Relaxed structures: BaSrTi2O6

A uniaxial stress strained BaSrTi2O6 along [001]. Positive strain is tensile. Indices refer to the conventional cell of the ordered crystal (Pmm2). On the cubic axes of the simpler crystal in which Sr and Ba aren't told apart, [001] is of the type <110>. The atoms and the rest of the lattice relaxed, so that the only stress is the imposed one.

BaSrTi2O6 (Pmm2), relaxed in SCAN (VASP):
{"group": "Pmm2", "cell": {"a": 3.935, "b": 5.613, "c": 5.623}, "sites": [["Ba", "1b", 0, 0.5, 0.5005], ["O", "1a", 0, 0, 0.4865], ["O", "1b", 0, 0.5, 0.9901], ["O", "2h", 0.5, 0.2442, 0.7421], ["O", "2h", 0.5, 0.2485, 0.2342], ["Sr", "1a", 0, 0, 0.0081], ["Ti", "1c", 0.5, 0, 0.5122], ["Ti", "1d", 0.5, 0.5, 0.0097]]}

BaSrTi2O6 (Pmm2), +0.8% uniaxial strain along [001], relaxed in r2SCAN (VASP):
{"group": "Pmm2", "cell": {"a": 3.933, "b": 5.618, "c": 5.671}, "sites": [["Ba", "1b", 0, 0.5, 0.5011], ["O", "1a", 0, 0, 0.4855], ["O", "1b", 0, 0.5, 0.9896], ["O", "2h", 0.5, 0.2438, 0.7413], ["O", "2h", 0.5, 0.2489, 0.2333], ["Sr", "1a", 0, 0, 0.0092], ["Ti", "1c", 0.5, 0, 0.5138], ["Ti", "1d", 0.5, 0.5, 0.0113]]}

BaSrTi2O6 (Pmm2), +0.8% uniaxial strain along [001], relaxed in PBEsol (Quantum ESPRESSO):
{"group": "Pmm2", "cell": {"a": 3.912, "b": 5.59, "c": 5.644}, "sites": [["Ba", "1b", 0, 0.5, 0.5013], ["O", "1a", 0, 0, 0.4833], ["O", "1b", 0, 0.5, 0.989], ["O", "2h", 0.5, 0.244, 0.7413], ["O", "2h", 0.5, 0.2482, 0.2328], ["Sr", "1a", 0, 0, 0.0117], ["Ti", "1c", 0.5, 0, 0.5147], ["Ti", "1d", 0.5, 0.5, 0.0118]]}

BaSrTi2O6 (Pmm2), +0.8% uniaxial strain along [001], relaxed in SCAN (VASP):
{"group": "Pmm2", "cell": {"a": 3.925, "b": 5.614, "c": 5.665}, "sites": [["Ba", "1b", 0, 0.5, 0.5015], ["O", "1a", 0, 0, 0.4846], ["O", "1b", 0, 0.5, 0.989], ["O", "2h", 0.5, 0.2437, 0.7412], ["O", "2h", 0.5, 0.249, 0.2332], ["Sr", "1a", 0, 0, 0.0099], ["Ti", "1c", 0.5, 0, 0.5143], ["Ti", "1d", 0.5, 0.5, 0.0118]]}

BaSrTi2O6 (Pmm2), +1.6% uniaxial strain along [001], relaxed in r2SCAN (VASP):
{"group": "Pmm2", "cell": {"a": 3.923, "b": 5.621, "c": 5.716}, "sites": [["Ba", "1b", 0, 0.5, 0.502], ["O", "1a", 0, 0, 0.4835], ["O", "1b", 0, 0.5, 0.9882], ["O", "2h", 0.5, 0.2433, 0.7402], ["O", "2h", 0.5, 0.2495, 0.2321], ["Sr", "1a", 0, 0, 0.0119], ["Ti", "1c", 0.5, 0, 0.5164], ["Ti", "1d", 0.5, 0.5, 0.0132]]}

BaSrTi2O6 (Pmm2), +1.6% uniaxial strain along [001], relaxed in PBEsol (Quantum ESPRESSO):
{"group": "Pmm2", "cell": {"a": 3.902, "b": 5.592, "c": 5.689}, "sites": [["Ba", "1b", 0, 0.5, 0.5021], ["O", "1a", 0, 0, 0.4812], ["O", "1b", 0, 0.5, 0.9874], ["O", "2h", 0.5, 0.2436, 0.7402], ["O", "2h", 0.5, 0.2488, 0.2315], ["Sr", "1a", 0, 0, 0.0147], ["Ti", "1c", 0.5, 0, 0.5174], ["Ti", "1d", 0.5, 0.5, 0.0136]]}

BaSrTi2O6 (Pmm2), +1.6% uniaxial strain along [001], relaxed in SCAN (VASP):
{"group": "Pmm2", "cell": {"a": 3.915, "b": 5.616, "c": 5.71}, "sites": [["Ba", "1b", 0, 0.5, 0.502], ["O", "1a", 0, 0, 0.4831], ["O", "1b", 0, 0.5, 0.9875], ["O", "2h", 0.5, 0.2432, 0.7403], ["O", "2h", 0.5, 0.2496, 0.2321], ["Sr", "1a", 0, 0, 0.0123], ["Ti", "1c", 0.5, 0, 0.5169], ["Ti", "1d", 0.5, 0.5, 0.0133]]}

BaSrTi2O6 (Pmm2), +2.4% uniaxial strain along [001], relaxed in r2SCAN (VASP):
{"group": "Pmm2", "cell": {"a": 3.913, "b": 5.625, "c": 5.761}, "sites": [["Ba", "1b", 0, 0.5, 0.5029], ["O", "1a", 0, 0, 0.4816], ["O", "1b", 0, 0.5, 0.9867], ["O", "2h", 0.5, 0.2428, 0.7392], ["O", "2h", 0.5, 0.2501, 0.2309], ["Sr", "1a", 0, 0, 0.0145], ["Ti", "1c", 0.5, 0, 0.5189], ["Ti", "1d", 0.5, 0.5, 0.015]]}

BaSrTi2O6 (Pmm2), +2.4% uniaxial strain along [001], relaxed in PBEsol (Quantum ESPRESSO):
{"group": "Pmm2", "cell": {"a": 3.892, "b": 5.595, "c": 5.733}, "sites": [["Ba", "1b", 0, 0.5, 0.503], ["O", "1a", 0, 0, 0.4794], ["O", "1b", 0, 0.5, 0.9859], ["O", "2h", 0.5, 0.2432, 0.7393], ["O", "2h", 0.5, 0.2493, 0.2304], ["Sr", "1a", 0, 0, 0.0175], ["Ti", "1c", 0.5, 0, 0.5196], ["Ti", "1d", 0.5, 0.5, 0.0151]]}

BaSrTi2O6 (Pmm2), +2.4% uniaxial strain along [001], relaxed in SCAN (VASP):
{"group": "Pmm2", "cell": {"a": 3.904, "b": 5.619, "c": 5.755}, "sites": [["Ba", "1b", 0, 0.5, 0.5033], ["O", "1a", 0, 0, 0.4809], ["O", "1b", 0, 0.5, 0.9865], ["O", "2h", 0.5, 0.2427, 0.7393], ["O", "2h", 0.5, 0.2501, 0.231], ["Sr", "1a", 0, 0, 0.0142], ["Ti", "1c", 0.5, 0, 0.5187], ["Ti", "1d", 0.5, 0.5, 0.0157]]}

BaSrTi2O6 (Pmm2), +2.4% uniaxial strain along [001], other dimensions held, relaxed in r2SCAN (VASP):
{"group": "Pmm2", "cell": {"a": 3.942, "b": 5.614, "c": 5.761}, "sites": [["Ba", "1b", 0, 0.5, 0.503], ["O", "1a", 0, 0, 0.4826], ["O", "1b", 0, 0.5, 0.9877], ["O", "2h", 0.5, 0.2433, 0.7388], ["O", "2h", 0.5, 0.2498, 0.2307], ["Sr", "1a", 0, 0, 0.0144], ["Ti", "1c", 0.5, 0, 0.5185], ["Ti", "1d", 0.5, 0.5, 0.0147]]}

BaSrTi2O6 (Pmm2), +2.4% uniaxial strain along [001], other dimensions held, relaxed in PBEsol (Quantum ESPRESSO):
{"group": "Pmm2", "cell": {"a": 3.923, "b": 5.587, "c": 5.733}, "sites": [["Ba", "1b", 0, 0.5, 0.5031], ["O", "1a", 0, 0, 0.4804], ["O", "1b", 0, 0.5, 0.987], ["O", "2h", 0.5, 0.2437, 0.7386], ["O", "2h", 0.5, 0.2491, 0.2301], ["Sr", "1a", 0, 0, 0.0178], ["Ti", "1c", 0.5, 0, 0.5193], ["Ti", "1d", 0.5, 0.5, 0.0149]]}

BaSrTi2O6 (Pmm2), +2.4% uniaxial strain along [001], other dimensions held, relaxed in SCAN (VASP):
{"group": "Pmm2", "cell": {"a": 3.937, "b": 5.611, "c": 5.755}, "sites": [["Ba", "1b", 0, 0.5, 0.5031], ["O", "1a", 0, 0, 0.482], ["O", "1b", 0, 0.5, 0.9875], ["O", "2h", 0.5, 0.2432, 0.7387], ["O", "2h", 0.5, 0.2499, 0.2307], ["Sr", "1a", 0, 0, 0.0143], ["Ti", "1c", 0.5, 0, 0.5185], ["Ti", "1d", 0.5, 0.5, 0.0155]]}
